Orthorhombic SnVGe2 from first principles

This crystal was built from SnSiGe2 (Pmm2; itself made from Si by substitution) by replacing Si by V.

How was it computed?
Our DFT code relaxed the cell in PBEsol, with our DFT code's soft PAW datasets, plane waves to 420 eV, Gaussian smearing of 0.1 eV. A copy was also relaxed with the machine-learned potential MACE-MPA-0 and PBE (VASP).

Computing times, on virtual CPUs of a shared Intel Xeon (Granite Rapids) server
Method | k-points | One run
PBEsol (our DFT code) | 9×9×7 | 76 s on 1 CPU
PBE (VASP) | 9×9×7 | not given
MACE-MPA-0 | n/a | under 1 s on 1 CPU
One run is the wall time to compute the 4-atom cell from scratch, at fixed geometry with those k-points, plus any analysis of its bands, orbitals and charges, which differs between methods.

The cell's proportions changed by 73% as it relaxed. A machine-learned potential finds that this structure, once disturbed, distorts and gains at least 165 meV per atom. The density of states is a broadened average over interpolated bands, and can be 20% or more from the value at the Fermi level itself. The Fermi velocity is from interpolated bands, which at times puts it 10 to 20% too low.

Where are the atoms?
The crystal is orthorhombic (Pmm2). Its primitive cell in extended XYZ format, in Å:
4
Lattice="2.8254 0 0 0 4.6054 0 0 0 6.8816" pbc="T T T"
V 0 2.303 2.186
Ge 1.413 0 5.248
Ge 0 0 3.003
Sn 1.413 2.303 6.766

What does the calculation predict?
Formation energy (eV/atom): PBEsol gives 0.481, MACE-MPA-0 gives 0.417, PBE gives 0.473
Volume per atom (Å³): PBEsol gives 22.39, MACE-MPA-0 gives 23.27, PBE gives 23.60
Density of states at E_F (states/eV per atom): PBEsol gives 0.60, PBE gives 0.65
Highest phonon at Γ (cm⁻¹): PBEsol gives 327, MACE-MPA-0 gives 276
Mean Fermi velocity (10⁵ m/s): PBEsol gives 2.5, PBE gives 2.4

It has no band gap in PBEsol, and the states at the Fermi level are mainly V d. With 12×12×9 k-points in place of 9×9×7, PBEsol gives a mean Fermi velocity of 2.7 × 10⁵ m/s.

What is known of its stability?
At 0 K, PBEsol finds it unstable, with imaginary vibration at the zone centre (down to 107i cm⁻¹). In PBEsol it is unstable against its elements.